Relaxed structures: Ag

In pure Ag, one Ag atom in 27 was replaced by Cu, Cd or Au. All runs used one cell of 27 atoms, in which the atoms and the lattice relaxed.

Cu substituting for Ag in Ag (Fm-3m), 1 in 27, relaxed in r2SCAN:
{"group": "Fm-3m", "cell": {"a": 12.274}, "sites": [["Ag", "24e", 0, 0, 0.3334], ["Ag", "32f", 0.1667, 0.1667, 0.3333], ["Ag", "48h", 0, 0.1646, 0.1646], ["Cu", "4a", 0, 0, 0]]}

Cd substituting for Ag in Ag (Fm-3m), 1 in 27, relaxed in r2SCAN:
{"group": "Fm-3m", "cell": {"a": 12.34}, "sites": [["Ag", "24e", 0, 0, 0.3332], ["Ag", "32f", 0.1667, 0.1667, 0.3333], ["Ag", "48h", 0, 0.1672, 0.1672], ["Cd", "4a", 0, 0, 0]]}

Cd substituting for Ag in Ag (Fm-3m), 1 in 27, relaxed in PBEsol:
{"group": "Fm-3m", "cell": {"a": 12.187}, "sites": [["Ag", "24e", 0, 0, 0.3332], ["Ag", "32f", 0.1667, 0.1667, 0.3333], ["Ag", "48h", 0, 0.1672, 0.1672], ["Cd", "4a", 0, 0, 0]]}

Au substituting for Ag in Ag (Fm-3m), 1 in 27, relaxed in r2SCAN:
{"group": "Fm-3m", "cell": {"a": 12.324}, "sites": [["Ag", "24e", 0, 0, 0.3335], ["Ag", "32f", 0.1666, 0.1666, 0.3334], ["Ag", "48h", 0, 0.1669, 0.1669], ["Au", "4a", 0, 0, 0]]}
